Relaxed structures: AlBP2

In AlBP2, one P atom in 12 (site 2 of 6) was replaced by Si or S. All runs used one cell of 24 atoms, in which the atoms and the lattice relaxed.

AlBP2 (Pm), relaxed in PBE (VASP):
{"group": "Pm", "cell": {"a": 6.204, "b": 3.525, "c": 8.84, "beta": 90.42}, "sites": [["Al", "1a", 0.6587, 0, 0.6712], ["Al", "1a", 0.999, 0, 0.0104], ["Al", "1b", 0.1762, 0.5, 0.6565], ["B", "1a", 0.3339, 0, 0.3205], ["B", "1b", 0.4981, 0.5, 0.0177], ["B", "1b", 0.8304, 0.5, 0.3362], ["P", "1a", 0.3402, 0, 0.5424], ["P", "1a", 0.6353, 0, 0.9397], ["P", "1a", 0.9968, 0, 0.2721], ["P", "1b", 0.204, 0.5, 0.924], ["P", "1b", 0.4962, 0.5, 0.2467], ["P", "1b", 0.8313, 0.5, 0.5625]]}

Si substituting for P (site 2 of 6) in AlBP2 (Pm), 1 in 12, relaxed in PBE (VASP):
24
Lattice="0 -7.0182 0 6.1893 -3.5091 -0.0407 -0.0573 3.5091 8.917" pbc="T T T"
Si 2.345 -7.018 0.508
P 2.277 -3.509 0.497
P 4.912 -8.773 0.647
P 4.912 -5.264 0.647
Al 2.071 -7.018 2.904
Al 2.084 -3.509 2.887
Al 5.072 -5.271 3.01
Al 5.072 -1.747 3.01
P 1.01 -5.259 3.937
P 1.01 -1.759 3.937
P 4.039 -7.018 4.079
P 4.044 -3.509 4.062
B 1.007 -5.256 5.928
B 1.007 -1.762 5.928
B 4.081 -3.509 6.03
B 4.086 0 6.018
P -0.022 -3.509 6.523
P -0.028 0 6.499
P 3.081 -5.28 6.695
P 3.081 -1.738 6.695
B 3.042 -5.305 8.7
B 3.042 -1.713 8.7
Al -0.038 -3.509 8.849
Al -0.043 0 8.821

S substituting for P (site 2 of 6) in AlBP2 (Pm), 1 in 12, relaxed in PBE (VASP):
24
Lattice="-0.0257 -7.2113 0.0646 6.1355 -3.5831 -0.0037 -0.0379 3.5256 8.7852" pbc="T T T"
P 2.22 -3.538 0.562
P 4.864 -9.022 0.73
S 2.135 -7.419 0.685
P 4.836 -5.4 0.712
Al 2.031 -3.657 2.935
Al 2.012 -0.122 2.937
Al 5.017 -1.822 3.032
Al 4.979 -5.402 3.068
P 1.001 -5.473 3.888
P 0.971 -1.886 3.915
P 4 -7.215 4.046
P 4.004 -3.6 4.068
B 0.995 -5.454 5.902
B 0.992 -1.84 5.904
B 4.039 -3.617 6.03
B 4.056 -0.018 5.952
P -0.033 -0.044 6.439
P -0.023 -3.661 6.473
P 3.053 -1.786 6.628
P 3.015 -5.447 6.69
B 3.198 -1.426 8.537
Al 6.05 -3.675 8.747
Al 6.065 -0.12 8.719
B 3.017 1.664 8.664
